Crystal record: CdCo3O4 (Pm)

CdCo3O4 was built from CdZn3O4 (Pm; itself made from ZnO by substitution) by replacing Zn by Co.

Structure relaxed by PBEsol in the program VASP. Also run on that structure: r2SCAN (our DFT code). Relaxed separately: the machine-learned potential MACE-MPA-0 and PBE (our DFT code).

Computing times, on virtual CPUs of a shared Intel Xeon (Granite Rapids) server
Method | k-points | One run
PBEsol (VASP) | 7×12×7 | not given
PBE (our DFT code) | 7×12×7 | 2.1 min on 4 CPUs
r2SCAN (our DFT code) | 7×12×7 | 2.6 min on 4 CPUs
HSE06 (our DFT code) | 4×7×4 | 4.2 min on 4 CPUs
MACE-MPA-0 | n/a | under 1 s on 1 CPU
One run is the wall time to compute the 8-atom cell from scratch, at fixed geometry with those k-points, plus any analysis of its bands, orbitals and charges, which differs between methods.

The density of states is a broadened average over interpolated bands, and can be 20% or more from the value at the Fermi level itself. PBEsol often misses the gap of magnetic compounds like this one. Bulk CdCo3O4 was computed with parallel spins. At its relaxed geometry under PBEsol, one antiparallel start ends about 20 meV per magnetic atom lower, so the moment, gap and stability given are not the ground state's.

The crystal is monoclinic (Pm). Its primitive cell in fractional coordinates:
a, b, c = 5.352, 3.198, 5.591 Å; α, β, γ = 90°, 90.74°, 90°
O 0.8573 0 0.3448
O 0.3283 0.5 0.2045
O 0.9402 0.5 0.8275
O 0.3779 0 0.6289
Co 0.4975 0 0.306
Co 0.9677 0.5 0.1799
Co 0.0263 0 0.6533
Cd 0.526 0.5 0.8551

At 0 K, MACE-MPA-0 finds no imaginary vibration in a supercell of 32 atoms.

Formation energy (eV/atom): PBEsol gives −0.691, PBE gives −0.680
Spin moment per atom (μB): PBEsol gives 1.10, r2SCAN gives 1.13, PBE gives 1.13
Volume per atom (Å³): PBEsol gives 11.96, MACE-MPA-0 gives 13.30, PBE gives 12.92
Bulk modulus (GPa): MACE-MPA-0 gives 135
Density of states at E_F (states/eV per atom): PBEsol gives 0.76, r2SCAN gives 0.06, PBE gives 0.19

It has no band gap in PBEsol, and the states at the Fermi level are mainly Co d.